Relaxed structures: V2O5

The amount of As in V2O5 was varied, by putting it in place of one V atom in cells of 56, 28 and 14 atoms. In each cell the atoms and the lattice relaxed.

As substituting for V in V2O5 (Pmmn), 6.25% As, relaxed in r2SCAN:
56
Lattice="-7.0844 0.0027 -4.3716 7.0844 0.0027 -4.3716 0 -11.4725 0.0067" pbc="T T T"
O 0.046 -7.783 -8.653
O 1.771 -4.129 -6.761
O -1.824 -7.386 -6.666
O -1.721 -4.044 -6.669
O -0.055 -9.822 -6.47
O 3.597 -9.822 -6.47
O -3.588 -9.766 -6.394
O 1.771 -7.416 -6.447
O -3.545 -1.67 -6.449
O 0.011 -1.676 -6.418
O 3.531 -1.676 -6.418
V -0.005 -9.755 -4.9
V 3.548 -9.755 -4.9
V -3.561 -1.717 -4.876
V -3.536 -9.767 -4.823
V -0.006 -1.688 -4.846
V 3.548 -1.688 -4.846
O 1.771 -9.421 -4.472
O -0.043 -11.449 -4.377
O 3.585 -11.449 -4.377
O -1.799 -9.372 -4.396
O 5.341 -9.372 -4.396
O -0.029 -7.825 -4.397
O 3.571 -7.825 -4.397
O -5.313 -5.871 -4.389
O 1.771 -5.658 -4.392
O -3.54 -3.69 -4.393
O -5.313 -2.13 -4.415
O -1.793 -2.066 -4.392
O 5.335 -2.066 -4.392
O 1.771 -2.046 -4.373
O -7.009 -0.003 -4.39
O -3.618 -0.003 -4.39
O -5.313 -9.301 -4.285
O -3.588 -7.785 -4.281
O -1.754 -5.726 -4.345
O 5.296 -5.726 -4.345
O -0.003 -3.624 -4.304
O 3.545 -3.624 -4.304
V 1.771 -7.403 -4.052
V -5.313 -4.147 -3.956
V -1.768 -7.421 -3.864
V 5.31 -7.421 -3.864
V -1.784 -4.017 -3.87
V 5.326 -4.017 -3.87
V 1.771 -3.999 -3.834
As -5.313 -7.502 -3.693
O 1.771 -7.415 -2.484
O -1.718 -7.389 -2.294
O 1.771 -4.085 -2.258
O -1.821 -4.047 -2.298
O 0.003 -1.672 -2.077
O 0.046 -9.769 -2.022
V -0.006 -9.769 -0.451
V 0.019 -1.72 -0.504
O -0.003 -3.693 -0.021

As substituting for V in V2O5 (Pmmn), 6.25% As, relaxed in PBEsol:
56
Lattice="-7.0821 0.0025 -4.381 7.0821 0.0025 -4.381 0 -11.4559 0.0061" pbc="T T T"
O 0.033 -7.779 -8.664
O 1.771 -4.137 -6.794
O -1.834 -7.376 -6.679
O -1.71 -4.037 -6.683
O -0.059 -9.803 -6.497
O 3.6 -9.803 -6.497
O -3.539 -1.659 -6.465
O -3.589 -9.756 -6.395
O 1.771 -7.376 -6.446
O 0.017 -1.686 -6.428
O 3.524 -1.686 -6.428
V -0.005 -9.738 -4.921
V 3.546 -9.738 -4.921
V -3.558 -1.718 -4.888
V -0.004 -1.69 -4.852
V 3.545 -1.69 -4.852
V -3.531 -9.753 -4.82
O 1.771 -9.405 -4.502
O -0.038 -11.43 -4.4
O 3.579 -11.43 -4.4
O -1.791 -9.361 -4.408
O 5.332 -9.361 -4.408
O -0.027 -7.814 -4.414
O 3.568 -7.814 -4.414
O -5.312 -5.862 -4.424
O 1.771 -5.645 -4.388
O -3.536 -3.683 -4.407
O -5.312 -2.133 -4.437
O -1.79 -2.063 -4.406
O 5.331 -2.063 -4.406
O 1.771 -2.045 -4.378
O -7.004 -0.008 -4.394
O -3.619 -0.008 -4.394
O -5.312 -9.288 -4.289
O -3.574 -7.781 -4.283
O -1.751 -5.717 -4.349
O 5.292 -5.717 -4.349
O -0.001 -3.617 -4.297
O 3.542 -3.617 -4.297
V 1.771 -7.395 -4.069
V -5.312 -4.141 -3.984
V -1.761 -7.413 -3.873
V 5.302 -7.413 -3.873
V -1.785 -4.007 -3.878
V 5.326 -4.007 -3.878
V 1.771 -3.987 -3.829
As -5.312 -7.489 -3.689
O 1.771 -7.419 -2.496
O -1.707 -7.378 -2.298
O -1.831 -4.04 -2.302
O 1.771 -4.076 -2.248
O -0.002 -1.661 -2.084
O 0.048 -9.758 -2.014
V 0.016 -1.721 -0.507
V -0.01 -9.755 -0.439
O -0.005 -3.685 -0.027

As substituting for V in V2O5 (Pmmn), 6.25% As, relaxed in r2SCAN+D3(BJ)-ATM:
56
Lattice="-7.0718 0.002 -4.2941 7.0718 0.002 -4.2941 0 -11.487 0.0046" pbc="T T T"
O 0.05 -7.79 -8.523
O 1.768 -4.135 -6.605
O -1.803 -7.398 -6.522
O -1.727 -4.051 -6.524
O -0.047 -9.829 -6.373
O 3.582 -9.829 -6.373
O -3.543 -1.678 -6.356
O -3.572 -9.782 -6.323
O 1.768 -7.428 -6.319
O 0.005 -1.677 -6.339
O 3.53 -1.677 -6.339
V -0.004 -9.771 -4.801
V 3.54 -9.771 -4.801
V -3.555 -1.718 -4.782
V -0.006 -1.691 -4.765
V 3.542 -1.691 -4.765
V -3.529 -9.781 -4.749
O 1.768 -9.438 -4.374
O -0.046 -11.468 -4.3
O 3.582 -11.468 -4.3
O -1.798 -9.386 -4.314
O 5.334 -9.386 -4.314
O -0.031 -7.837 -4.311
O 3.567 -7.837 -4.311
O -5.304 -5.87 -4.315
O -1.751 -5.734 -4.27
O 1.768 -5.672 -4.303
O 5.287 -5.734 -4.27
O -3.533 -3.694 -4.312
O -5.304 -2.13 -4.321
O -1.788 -2.069 -4.309
O 5.324 -2.069 -4.309
O 1.768 -2.048 -4.302
O -6.995 0 -4.316
O -3.613 0 -4.316
O -5.304 -9.315 -4.221
O -3.585 -7.792 -4.229
O -0.002 -3.632 -4.241
O 3.537 -3.632 -4.241
V 1.768 -7.415 -3.972
V -5.304 -4.151 -3.88
V -1.769 -7.429 -3.8
V 5.305 -7.429 -3.8
V -1.778 -4.024 -3.804
V 1.768 -4.007 -3.773
V 5.314 -4.024 -3.804
As -5.304 -7.51 -3.643
O 1.768 -7.431 -2.401
O -1.733 -7.4 -2.228
O -1.809 -4.053 -2.23
O 1.768 -4.08 -2.196
O 0.007 -1.68 -2.062
O 0.036 -9.784 -2.028
V -0.007 -9.783 -0.455
V 0.019 -1.72 -0.488
O -0.003 -3.696 -0.018

As substituting for V in V2O5 (Pmmn), 6.25% As, relaxed in HSE06 (doubtful: it relaxed to a cell whose proportions differ from the given one's by over 8%):
56
Lattice="-7.1005 0.0064 -4.7687 7.1005 0.0064 -4.7687 0 -11.2501 0.0171" pbc="T T T"
O 0.025 -7.64 -9.359
O 1.775 -4.067 -7.547
O -1.718 -3.967 -7.457
O -1.884 -7.217 -7.445
O 1.775 -7.266 -7.182
O -0.09 -9.661 -6.893
O 3.64 -9.661 -6.893
O -3.604 -9.577 -6.763
O -3.557 -1.612 -6.847
O 0.011 -1.634 -6.816
O 3.539 -1.634 -6.816
V -0.009 -9.552 -5.352
V 3.559 -9.552 -5.352
V -3.57 -1.688 -5.301
V -0.005 -1.656 -5.268
V 3.556 -1.656 -5.268
V -3.539 -9.561 -5.218
O 1.775 -9.213 -4.945
O -0.027 -11.215 -4.751
O 3.577 -11.215 -4.751
O -1.791 -9.185 -4.806
O 5.341 -9.185 -4.806
O -0.018 -7.66 -4.805
O 3.568 -7.66 -4.805
O -5.325 -5.771 -4.793
O -1.758 -5.611 -4.762
O 5.308 -5.611 -4.762
O 1.775 -5.547 -4.838
O -3.552 -3.619 -4.774
O -5.325 -2.095 -4.839
O -1.801 -2.021 -4.809
O 1.775 -2.006 -4.786
O 5.351 -2.021 -4.809
O -5.325 -9.099 -4.683
O -0.008 -3.542 -4.668
O 3.558 -3.542 -4.668
O -7.026 0.002 -4.749
O -3.625 0.002 -4.749
O -3.576 -7.647 -4.591
V 1.775 -7.266 -4.417
V -5.325 -4.062 -4.32
V -1.758 -7.28 -4.219
V 5.309 -7.28 -4.219
V -1.79 -3.926 -4.235
V 1.775 -3.914 -4.214
V 5.341 -3.926 -4.235
As -5.325 -7.361 -4.021
O 1.775 -7.253 -2.874
O -1.666 -7.223 -2.676
O -1.832 -3.974 -2.688
O 1.775 -4.028 -2.666
O 0.006 -1.618 -2.079
O 0.054 -9.583 -1.994
V 0.02 -1.695 -0.532
V -0.011 -9.568 -0.449
O 0.002 -3.625 -0.005

As substituting for V in V2O5 (Pmmn), 12.5% As, relaxed in r2SCAN:
28
Lattice="-3.5149 0.0105 -4.3431 3.5149 0.0105 -4.3431 0 -11.5334 0.0262" pbc="T T T"
O -0.002 -3.659 -8.672
O -0.143 -9.848 -6.365
O 1.757 -7.467 -6.39
O 0.004 -1.674 -6.393
V -0.011 -9.815 -4.799
V -0.01 -1.703 -4.82
O 1.757 -9.383 -4.436
O 1.757 -5.685 -4.402
O -1.757 -2.09 -4.356
O -3.502 -11.515 -4.327
O -0.013 -11.515 -4.327
O -3.412 -7.818 -4.346
O -0.103 -7.818 -4.346
O -1.757 -5.85 -4.281
O 0.002 -3.67 -4.329
O 1.757 -2.065 -4.329
O -1.757 -9.42 -4.17
V 1.757 -7.393 -4.032
V -1.757 -4.136 -3.878
V 1.757 -4.014 -3.83
As -1.757 -7.528 -3.666
O 1.757 -7.373 -2.466
O -1.757 -4.092 -2.311
O 1.757 -4.113 -2.255
O 0.143 -9.859 -2.022
O -0.004 -1.684 -2.05
V 0.011 -9.826 -0.456
V 0.01 -1.713 -0.476

As substituting for V in V2O5 (Pmmn), 12.5% As, relaxed in PBEsol:
28
Lattice="-3.5221 0.0069 -4.3473 3.5221 0.0069 -4.3473 0 -11.4923 0.0168" pbc="T T T"
O -0.006 -3.651 -8.677
O -0.123 -9.812 -6.387
O 1.761 -7.433 -6.392
O 0.006 -1.674 -6.406
V -0.005 -9.778 -4.816
V -0.01 -1.706 -4.828
O 1.761 -9.362 -4.445
O 1.761 -5.668 -4.387
O -1.761 -2.098 -4.374
O -3.491 -11.477 -4.346
O -0.031 -11.477 -4.346
O -3.44 -7.799 -4.346
O -0.082 -7.799 -4.346
O -1.761 -5.832 -4.319
O 0.006 -3.658 -4.33
O 1.761 -2.054 -4.344
O -1.761 -9.376 -4.209
V 1.761 -7.379 -4.016
V -1.761 -4.122 -3.896
V 1.761 -3.995 -3.83
As -1.761 -7.509 -3.67
O 1.761 -7.36 -2.446
O -1.761 -4.099 -2.325
O 1.761 -4.088 -2.25
O -0.006 -1.681 -2.058
O 0.123 -9.819 -2.04
V 0.005 -9.785 -0.469
V 0.01 -1.713 -0.481

As substituting for V in V2O5 (Pmmn), 12.5% As, relaxed in r2SCAN+D3(BJ)-ATM:
28
Lattice="-3.5112 0.0084 -4.2763 3.5112 0.0084 -4.2763 0 -11.5329 0.0203" pbc="T T T"
O -0.139 -9.845 -6.296
O 1.756 -7.462 -6.276
O 0.01 -1.676 -6.32
V -0.009 -9.818 -4.728
V -0.01 -1.704 -4.746
O 1.756 -9.392 -4.367
O -3.491 -11.517 -4.266
O -0.02 -11.517 -4.266
O -3.41 -7.82 -4.284
O -0.101 -7.82 -4.284
O 1.756 -5.685 -4.323
O 0.004 -3.673 -4.268
O 3.507 -3.673 -4.268
O -1.756 -2.095 -4.292
O 1.756 -2.064 -4.257
O -1.756 -5.854 -4.232
O -1.756 -9.418 -4.108
V 1.756 -7.396 -3.972
V -1.756 -4.141 -3.83
V 1.756 -4.014 -3.766
As -1.756 -7.529 -3.619
O 1.756 -7.389 -2.405
O -1.756 -4.098 -2.262
O 1.756 -4.106 -2.188
O 0.139 -9.854 -2.019
O -0.01 -1.685 -2.044
V 0.009 -9.826 -0.452
V 0.01 -1.713 -0.47

As substituting for V in V2O5 (Pmmn), 12.5% As, relaxed in HSE06 (doubtful: it relaxed to a cell whose proportions differ from the given one's by over 8%):
28
Lattice="-3.5364 0.0103 -4.715 3.5364 0.0103 -4.715 0 -11.2545 0.0285" pbc="T T T"
O -0.001 -3.572 -9.395
O -0.105 -9.634 -6.765
O 0.002 -1.619 -6.773
V 0.001 -9.556 -5.224
V -0.011 -1.67 -5.225
O 1.768 -9.146 -4.829
O 1.768 -5.57 -4.771
O -1.768 -2.048 -4.758
O -3.511 -11.224 -4.676
O -0.025 -11.224 -4.676
O -3.476 -7.634 -4.652
O -0.06 -7.634 -4.652
O -1.768 -5.719 -4.713
O 0.001 -3.582 -4.68
O 1.768 -2.008 -4.734
O -1.768 -9.142 -4.649
V 1.768 -7.236 -4.268
V -1.768 -4.03 -4.227
V 1.768 -3.911 -4.182
As -1.768 -7.356 -4.019
O 1.768 -7.176 -2.727
O -1.768 -4.047 -2.683
O 1.768 -3.999 -2.633
O -1.768 -7.303 -2.411
O -0.002 -1.63 -2.058
O 0.105 -9.644 -2.05
V -0.001 -9.566 -0.51
V 0.011 -1.68 -0.51

As substituting for V in V2O5 (Pmmn), 25% As, relaxed in r2SCAN:
14
Lattice="-3.5511 0 0 0 0.0154 -4.5431 0 -11.1741 0.0427" pbc="T T T"
O 0 -7.56 -4.407
V -1.776 -3.972 -4.057
As -1.776 -7.25 -3.843
O -1.776 -4.003 -2.489
O -1.776 -7.221 -2.237
O 0 -9.553 -2.093
O 0 -1.627 -2.109
V 0 -9.462 -0.53
V 0 -1.677 -0.539
O -1.776 -2.017 -0.062
O 0 -11.127 0.021
O -1.776 -9.003 -0.032
O -1.776 -5.669 -0.025
O 0 -3.587 0.006

As substituting for V in V2O5 (Pmmn), 25% As, relaxed in PBEsol:
14
Lattice="-3.5534 0 0 0 0.0165 -4.6054 0 -11.1548 0.0459" pbc="T T T"
O 0 -7.551 -4.466
V -1.777 -3.957 -4.119
As -1.777 -7.233 -3.882
O -1.777 -4 -2.548
O -1.777 -7.194 -2.27
O 0 -9.536 -2.095
O 0 -1.627 -2.119
V 0 -9.449 -0.527
V 0 -1.68 -0.546
O -1.777 -2.017 -0.075
O 0 -11.114 0.023
O -1.777 -8.992 -0.036
O -1.777 -5.652 -0.036
O 0 -3.577 0.012

As substituting for V in V2O5 (Pmmn), 25% As, relaxed in r2SCAN+D3(BJ)-ATM:
14
Lattice="-3.5385 0 0 0 0.0097 -4.4492 0 -11.2092 0.0276" pbc="T T T"
O 0 -7.588 -4.343
V -1.769 -3.99 -3.974
As -1.769 -7.276 -3.78
O -1.769 -4.019 -2.403
O -1.769 -7.249 -2.174
O 0 -9.584 -2.095
O 0 -1.631 -2.102
V 0 -9.499 -0.53
V 0 -1.68 -0.53
O -1.769 -2.022 -0.054
O 0 -11.166 0.006
O -1.769 -9.041 -0.028
O -1.769 -5.679 -0.03
O 0 -3.597 -0.003

As substituting for V in V2O5 (Pmmn), 25% As, relaxed in HSE06 (doubtful: it relaxed to a cell whose proportions differ from the given one's by over 8%):
14
Lattice="-3.5799 0 0 0 0.0479 -4.9614 0 -10.9247 0.1274" pbc="T T T"
O 0 -7.371 -4.667
V -1.79 -3.849 -4.455
As -1.79 -7.069 -4.143
O -1.79 -3.873 -2.913
O -1.79 -7.024 -2.544
O 0 -1.589 -2.102
O 0 -9.344 -2.019
V 0 -1.65 -0.557
V 0 -9.23 -0.481
O -1.79 -1.98 -0.097
O -1.79 -8.761 -0.028
O -1.79 -5.575 -0.003
O 0 -3.515 0.034
O 0 -10.867 0.124
